LaMn6CoO12 (C2/m)

The starting structure is that of LaMn7O12 (C2/m), with the Mn on one of its sites replaced by Co.

Method
VASP relaxed the atoms and the lattice in PBE+U, with PBE PAW potentials (O, Mn_pv, Co, La), a 520 eV cutoff, Gaussian smearing of 0.05 eV, U = 3.9 eV on Mn d, U = 3.32 eV on Co d and 4×4×4 k-points along the computed cell's own vectors. r2SCAN was run once at that geometry, with no U, from the same starting spins. The spins are collinear and spin–orbit coupling is left out, so no moment has an orbital part. An atom's moment is the part within a sphere round it, so the atoms' moments needn't add up to the cell's. In a test, such moments on V to Ni lay typically 0.2 to 0.4 μB from measured ordered moments. In a test, a search of spin orders like the one below ended with antiparallel spins for three in four known antiferromagnets, and with parallel ones for seven in eight ferromagnets.

Computing times, on virtual CPUs of a shared Intel Xeon server
Method | k-points | Work | Runs | Total CPU time
PBE+U (VASP) | 4×4×4 | 1 cell of 20 atoms, relaxed | 16 | 12 h
r2SCAN (VASP) | 4×4×4 | 1 cell of 20 atoms, fixed geometry | 1 | 92 min
A total includes any relaxation, mostly from another method's geometry, and further runs for band edges, spin states, other properties or references, whose cells and meshes can differ.

The relaxed crystal lies within 0.1 Å of the higher symmetry Immm. In a test of crystals so near a higher symmetry, about one in twenty had stopped over 1 meV per atom short of its minimum. In a metal, r2SCAN tends to overstate moments. The PBE+U formation energy is against the pure elements, each relaxed by the same method but with no U on Mn or Co. It includes the fitted corrections of Wang et al. (2021) that the Materials Project uses: −0.687 eV for each O, −1.668 eV for each Mn and −1.638 eV for each Co. In a test on known compounds, such values lay typically 0.05 eV per atom from measured enthalpies, and over 0.18 in one case of ten. It doesn't show whether the crystal is stable against other compounds.

Structure
The crystal is monoclinic (C2/m). Its 20-atom cell in fractional coordinates:
a, b, c = 6.527, 6.527, 7.615 Å; α, β, γ = 125.47°, 125.47°, 69.45°
O 0.8237 0.8237 0.1231
O 0.1763 0.1763 0.8769
O 0.8214 0.8214 0.52
O 0.1785 0.1785 0.48
O 0.3035 0.6876 0.1708
O 0.3124 0.6965 0.8292
O 0.6965 0.3124 0.8292
O 0.6876 0.3035 0.1708
O 0.8697 0.5111 0.6876
O 0.4889 0.1303 0.3124
O 0.1303 0.4889 0.3124
O 0.5111 0.8697 0.6876
Mn 0.5 0.5 0
Mn 0.5 0.5 0.5
Mn 0 0.5 0
Mn 0.5 0 0
Mn 0 0.5 0.5
Mn 0.5 0 0.5
Co 0 0 0.5
La 0 0 0

Spin moments in μB, in the same order of atoms:
PBE+U: −0.05 −0.05 −0.04 −0.04 −0.08 −0.08 −0.08 −0.08 −0.09 −0.09 −0.09 −0.09 4.01 4.03 3.83 3.83 3.87 3.87 2.67 0.03
r2SCAN: −0.02 −0.02 −0.02 −0.02 0.00 0.00 0.00 0.00 −0.01 −0.01 −0.01 −0.01 3.88 3.91 3.60 3.60 3.65 3.65 1.03 0.02

Results
Property | Method and value
Net spin moment of the 20-atom cell | PBE+U gives 26.00 μB, r2SCAN gives 24.00 μB
Formation energy | PBE+U gives −2.162 eV/atom
Volume | PBE+U gives 10.76 Å³ per atom

In PBE+U the state given has parallel spins, and no gap or one of under 0.1 eV. Its spins started with sizes of 5 μB on Mn and 0.6 μB on Co. The crystal was first relaxed from a start with parallel spins, and two other patterns of signs were then tried at that geometry. The first state is the one given. The nearest other had antiparallel spins that don't cancel, with a net moment of 5.95 μB for this cell, and lay 180 meV per atom of Co or Mn above it. An order that wasn't tried may lie lower. The relaxation kept the symmetry of the atoms and their starting spins. Any distortions of under 0.02 Å were then averaged out. r2SCAN reached another spin state than PBE+U did.